Crystal record: CaMnB3O7 (Cmme)

The starting structure is that of CaAlB3O7 (Cmme), with Al replaced by Mn.

Method
VASP relaxed the atoms and the lattice in PBE+U, with PBE PAW potentials (B, O, Ca_pv, Mn_pv), a 520 eV cutoff, Gaussian smearing of 0.05 eV, U = 3.9 eV on Mn d and 4×4×5 k-points along the computed cell's own vectors. r2SCAN was run once at that geometry, with no U, from the same starting spins. The spins are collinear and spin–orbit coupling is left out, so no moment has an orbital part. An atom's moment is the part within a sphere round it, so the atoms' moments needn't add up to the cell's. In a test, such moments on V to Ni lay typically 0.2 to 0.4 μB from measured ordered moments. In a test, a search of spin orders like the one below ended with antiparallel spins for three in four known antiferromagnets, and with parallel ones for seven in eight ferromagnets.

Computing times, on virtual CPUs of a shared Intel Xeon server
Method | k-points | Work | Runs | Total CPU time
PBE+U (VASP) | 4×4×5 | 1 cell of 24 atoms, relaxed | 3 | 43 min
r2SCAN (VASP) | 4×4×5 | 1 cell of 24 atoms, fixed geometry | 1 | 34 min
A total includes any relaxation, mostly from another method's geometry, and further runs for band edges, spin states, other properties or references, whose cells and meshes can differ.

The PBE+U formation energy is against the pure elements, each relaxed by the same method but with no U on Mn. It includes the fitted corrections of Wang et al. (2021) that the Materials Project uses: −0.687 eV for each O and −1.668 eV for each Mn. In a test on known compounds, such values lay typically 0.05 eV per atom from measured enthalpies, and over 0.18 in one case of ten. It doesn't show whether the crystal is stable against other compounds.

Structure
The crystal is orthorhombic, Cmme (No. 67), with a = 8.078 Å, b = 11.847 Å, c = 4.602 Å. These and the sites are of the conventional cell, and the computed one has 24 atoms.

Element | Site | Position | Spin moment in PBE+U (μB) | Spin moment in r2SCAN (μB)
B | 8m | 0, 0.1371, 0.4617 | 0.01 | 0.01
B | 4b | 1/4, 0, 1/2 | 0.01 | 0.01
O | 8m | 0, 0.6355, 0.2269 | −0.03 | −0.01
O | 16o | 0.1478, 0.0761, 0.3170 | 0.01 | 0.03
O | 4g | 0, 1/4, 0.3360 | −0.01 | −0.01
Ca | 4e | 1/4, 1/4, 0 | 0.00 | 0.00
Mn | 4c | 0, 0, 0 | 3.88 | 3.75

Results
Net spin moment of the 24-atom cell: PBE+U gives 8.00 μB, r2SCAN gives 8.00 μB
Formation energy: PBE+U gives −2.837 eV/atom
Volume: PBE+U gives 9.17 Å³ per atom

In PBE+U the state given has parallel spins, and a gap at the computed k-points. Its spins started with sizes of 5 μB on Mn. The crystal was first relaxed from a start with parallel spins, and one other pattern of signs was then tried at that geometry. The first state is the one given. The other had antiparallel spins that cancel, and lay 5 meV per atom of Mn above it. So small a difference leaves the true order open. The relaxation kept the symmetry of the atoms and their starting spins. Any distortions of under 0.02 Å were then averaged out.